Relaxed structures: W3ReS7Se

In W3ReS7Se, one S atom in 21 (site 7 of 7) was replaced by F or Te. All runs used one cell of 36 atoms, in which the atoms and the lattice relaxed.

W3ReS7Se (P3m1), relaxed in r2SCAN+D3(BJ):
{"group": "P3m1", "cell": {"a": 3.167, "c": 25.049}, "sites": [["Re", "1b", "1/3", "2/3", 0.1184], ["S", "1b", "1/3", "2/3", 0.3157], ["S", "1b", "1/3", "2/3", 0.4404], ["S", "1b", "1/3", "2/3", 0.8113], ["S", "1b", "1/3", "2/3", 0.936], ["S", "1c", "2/3", "1/3", 0.059], ["S", "1c", "2/3", "1/3", 0.5635], ["S", "1c", "2/3", "1/3", 0.6882], ["Se", "1c", "2/3", "1/3", 0.1901], ["W", "1b", "1/3", "2/3", 0.6259], ["W", "1c", "2/3", "1/3", 0.3781], ["W", "1c", "2/3", "1/3", 0.8736]]}

W3ReS7Se (P3m1), relaxed in rVV10:
{"group": "P3m1", "cell": {"a": 3.212, "c": 25.263}, "sites": [["Re", "1c", "2/3", "1/3", 0.8826], ["S", "1b", "1/3", "2/3", 0.3112], ["S", "1b", "1/3", "2/3", 0.4367], ["S", "1b", "1/3", "2/3", 0.9424], ["S", "1c", "2/3", "1/3", 0.0641], ["S", "1c", "2/3", "1/3", 0.1896], ["S", "1c", "2/3", "1/3", 0.5583], ["S", "1c", "2/3", "1/3", 0.6839], ["Se", "1b", "1/3", "2/3", 0.8092], ["W", "1b", "1/3", "2/3", 0.1269], ["W", "1b", "1/3", "2/3", 0.6211], ["W", "1c", "2/3", "1/3", 0.374]]}

W3ReS7Se (P3m1), relaxed in r2SCAN+rVV10:
{"group": "P3m1", "cell": {"a": 3.169, "c": 25.206}, "sites": [["Re", "1b", "1/3", "2/3", 0.8816], ["S", "1b", "1/3", "2/3", 0.0643], ["S", "1b", "1/3", "2/3", 0.1884], ["S", "1b", "1/3", "2/3", 0.5599], ["S", "1b", "1/3", "2/3", 0.6841], ["S", "1c", "2/3", "1/3", 0.3121], ["S", "1c", "2/3", "1/3", 0.4362], ["S", "1c", "2/3", "1/3", 0.9407], ["Se", "1c", "2/3", "1/3", 0.8102], ["W", "1b", "1/3", "2/3", 0.3742], ["W", "1c", "2/3", "1/3", 0.1264], ["W", "1c", "2/3", "1/3", 0.622]]}

W3ReS7Se (P3m1), relaxed in HSE06+D3(BJ):
{"group": "P3m1", "cell": {"a": 3.115, "c": 24.107}, "sites": [["Re", "1b", "1/3", "2/3", 0.1187], ["S", "1b", "1/3", "2/3", 0.3131], ["S", "1b", "1/3", "2/3", 0.4429], ["S", "1b", "1/3", "2/3", 0.8086], ["S", "1b", "1/3", "2/3", 0.9383], ["S", "1c", "2/3", "1/3", 0.0567], ["S", "1c", "2/3", "1/3", 0.5609], ["S", "1c", "2/3", "1/3", 0.6906], ["Se", "1c", "2/3", "1/3", 0.1931], ["W", "1b", "1/3", "2/3", 0.6258], ["W", "1c", "2/3", "1/3", 0.378], ["W", "1c", "2/3", "1/3", 0.8734]]}

F substituting for S (site 7 of 7) in W3ReS7Se (P3m1), 1 in 21, relaxed in r2SCAN+D3(BJ):
{"group": "P31m", "cell": {"a": 5.465, "c": 24.928}, "sites": [["F", "1a", 0, 0, 0.6759], ["Re", "1a", 0, 0, 0.8792], ["Re", "2b", "1/3", "2/3", 0.8795], ["S", "1a", 0, 0, 0.0631], ["S", "1a", 0, 0, 0.1887], ["S", "1a", 0, 0, 0.5645], ["S", "2b", "1/3", "2/3", 0.0631], ["S", "2b", "1/3", "2/3", 0.1887], ["S", "2b", "1/3", "2/3", 0.5612], ["S", "2b", "1/3", "2/3", 0.6889], ["S", "3c", 0, 0.6666, 0.3124], ["S", "3c", 0, 0.6667, 0.9391], ["S", "3c", 0, 0.6668, 0.438], ["Se", "3c", 0, 0.6685, 0.8068], ["W", "1a", 0, 0, 0.3752], ["W", "2b", "1/3", "2/3", 0.3752], ["W", "3c", 0, 0.6549, 0.6245], ["W", "3c", 0, 0.6667, 0.1259]]}

F substituting for S (site 7 of 7) in W3ReS7Se (P3m1), 1 in 21, relaxed in rVV10:
{"group": "P31m", "cell": {"a": 5.545, "c": 25.124}, "sites": [["F", "1a", 0, 0, 0.6769], ["Re", "1a", 0, 0, 0.8798], ["Re", "2b", "1/3", "2/3", 0.8803], ["S", "1a", 0, 0, 0.0629], ["S", "1a", 0, 0, 0.1895], ["S", "1a", 0, 0, 0.5636], ["S", "2b", "1/3", "2/3", 0.0629], ["S", "2b", "1/3", "2/3", 0.1895], ["S", "2b", "1/3", "2/3", 0.5599], ["S", "2b", "1/3", "2/3", 0.6885], ["S", "3c", 0, 0.6666, 0.3118], ["S", "3c", 0, 0.6668, 0.9404], ["S", "3c", 0, 0.6669, 0.4383], ["Se", "3c", 0, 0.6679, 0.806], ["W", "1a", 0, 0, 0.375], ["W", "2b", "1/3", "2/3", 0.3751], ["W", "3c", 0, 0.6552, 0.6238], ["W", "3c", 0, 0.6667, 0.1262]]}

F substituting for S (site 7 of 7) in W3ReS7Se (P3m1), 1 in 21, relaxed in r2SCAN+rVV10:
{"group": "P31m", "cell": {"a": 5.469, "c": 25.078}, "sites": [["F", "1a", 0, 0, 0.6757], ["Re", "1a", 0, 0, 0.879], ["Re", "2b", "1/3", "2/3", 0.8793], ["S", "1a", 0, 0, 0.0633], ["S", "1a", 0, 0, 0.1883], ["S", "1a", 0, 0, 0.565], ["S", "2b", "1/3", "2/3", 0.0633], ["S", "2b", "1/3", "2/3", 0.1883], ["S", "2b", "1/3", "2/3", 0.5616], ["S", "2b", "1/3", "2/3", 0.6887], ["S", "3c", 0, 0.6666, 0.3128], ["S", "3c", 0, 0.6667, 0.9387], ["S", "3c", 0, 0.6668, 0.4378], ["Se", "3c", 0, 0.6683, 0.807], ["W", "1a", 0, 0, 0.3753], ["W", "2b", "1/3", "2/3", 0.3753], ["W", "3c", 0, 0.655, 0.6246], ["W", "3c", 0, 0.6667, 0.1258]]}

F substituting for S (site 7 of 7) in W3ReS7Se (P3m1), 1 in 21, relaxed in HSE06+D3(BJ):
{"group": "P31m", "cell": {"a": 5.376, "c": 23.996}, "sites": [["F", "1a", 0, 0, 0.6773], ["Re", "1a", 0, 0, 0.8794], ["Re", "2b", "1/3", "2/3", 0.8798], ["S", "1a", 0, 0, 0.061], ["S", "1a", 0, 0, 0.1916], ["S", "1a", 0, 0, 0.5614], ["S", "2b", "1/3", "2/3", 0.0609], ["S", "2b", "1/3", "2/3", 0.1916], ["S", "2b", "1/3", "2/3", 0.5583], ["S", "2b", "1/3", "2/3", 0.6912], ["S", "3c", 0, 0.6665, 0.9418], ["S", "3c", 0, 0.6666, 0.3099], ["S", "3c", 0, 0.6669, 0.4405], ["Se", "3c", 0, 0.67, 0.804], ["W", "1a", 0, 0, 0.3752], ["W", "2b", "1/3", "2/3", 0.3752], ["W", "3c", 0, 0.655, 0.6242], ["W", "3c", 0, 0.6667, 0.1263]]}

Te substituting for S (site 7 of 7) in W3ReS7Se (P3m1), 1 in 21, relaxed in r2SCAN+D3(BJ):
{"group": "P31m", "cell": {"a": 5.511, "c": 25.308}, "sites": [["Re", "1a", 0, 0, 0.8859], ["Re", "2b", "1/3", "2/3", 0.8864], ["S", "1a", 0, 0, 0.0661], ["S", "1a", 0, 0, 0.1891], ["S", "1a", 0, 0, 0.5568], ["S", "2b", "1/3", "2/3", 0.0661], ["S", "2b", "1/3", "2/3", 0.1891], ["S", "2b", "1/3", "2/3", 0.5542], ["S", "2b", "1/3", "2/3", 0.6777], ["S", "3c", 0, 0.6666, 0.3107], ["S", "3c", 0, 0.6668, 0.4336], ["S", "3c", 0, 0.6677, 0.9446], ["Se", "3c", 0, 0.6609, 0.8155], ["Te", "1a", 0, 0, 0.6936], ["W", "1a", 0, 0, 0.3721], ["W", "2b", "1/3", "2/3", 0.3722], ["W", "3c", 0, 0.6608, 0.6163], ["W", "3c", 0, 0.6666, 0.1276]]}

Te substituting for S (site 7 of 7) in W3ReS7Se (P3m1), 1 in 21, relaxed in rVV10:
{"group": "P31m", "cell": {"a": 5.589, "c": 25.545}, "sites": [["Re", "1a", 0, 0, 0.8871], ["Re", "2b", "1/3", "2/3", 0.8875], ["S", "1a", 0, 0, 0.0662], ["S", "1a", 0, 0, 0.1899], ["S", "1a", 0, 0, 0.5554], ["S", "2b", "1/3", "2/3", 0.0662], ["S", "2b", "1/3", "2/3", 0.1899], ["S", "2b", "1/3", "2/3", 0.5529], ["S", "2b", "1/3", "2/3", 0.6771], ["S", "3c", 0, 0.6666, 0.31], ["S", "3c", 0, 0.6668, 0.4337], ["S", "3c", 0, 0.6677, 0.9461], ["Se", "3c", 0, 0.6611, 0.8151], ["Te", "1a", 0, 0, 0.6937], ["W", "1a", 0, 0, 0.3718], ["W", "2b", "1/3", "2/3", 0.3719], ["W", "3c", 0, 0.6611, 0.6153], ["W", "3c", 0, 0.6666, 0.1281]]}

Te substituting for S (site 7 of 7) in W3ReS7Se (P3m1), 1 in 21, relaxed in r2SCAN+rVV10:
{"group": "P31m", "cell": {"a": 5.515, "c": 25.478}, "sites": [["Re", "1a", 0, 0, 0.8858], ["Re", "2b", "1/3", "2/3", 0.8863], ["S", "1a", 0, 0, 0.0663], ["S", "1a", 0, 0, 0.1887], ["S", "1a", 0, 0, 0.5572], ["S", "2b", "1/3", "2/3", 0.0664], ["S", "2b", "1/3", "2/3", 0.1887], ["S", "2b", "1/3", "2/3", 0.5547], ["S", "2b", "1/3", "2/3", 0.6775], ["S", "3c", 0, 0.6666, 0.311], ["S", "3c", 0, 0.6668, 0.4333], ["S", "3c", 0, 0.6676, 0.9442], ["Se", "3c", 0, 0.6616, 0.8159], ["Te", "1a", 0, 0, 0.6933], ["W", "1a", 0, 0, 0.3721], ["W", "2b", "1/3", "2/3", 0.3722], ["W", "3c", 0, 0.6609, 0.6164], ["W", "3c", 0, 0.6666, 0.1275]]}

Te substituting for S (site 7 of 7) in W3ReS7Se (P3m1), 1 in 21, relaxed in HSE06+D3(BJ):
{"group": "P31m", "cell": {"a": 5.417, "c": 24.328}, "sites": [["Re", "1a", 0, 0, 0.8846], ["Re", "2b", "1/3", "2/3", 0.8855], ["S", "1a", 0, 0, 0.0634], ["S", "1a", 0, 0, 0.1916], ["S", "1a", 0, 0, 0.5548], ["S", "2b", "1/3", "2/3", 0.0634], ["S", "2b", "1/3", "2/3", 0.1916], ["S", "2b", "1/3", "2/3", 0.5525], ["S", "2b", "1/3", "2/3", 0.6814], ["S", "3c", 0, 0.6666, 0.3085], ["S", "3c", 0, 0.6669, 0.4367], ["S", "3c", 0, 0.6688, 0.9461], ["Se", "3c", 0, 0.6575, 0.8114], ["Te", "1a", 0, 0, 0.6971], ["W", "1a", 0, 0, 0.3725], ["W", "2b", "1/3", "2/3", 0.3726], ["W", "3c", 0, 0.6609, 0.6171], ["W", "3c", 0, 0.6666, 0.1275]]}
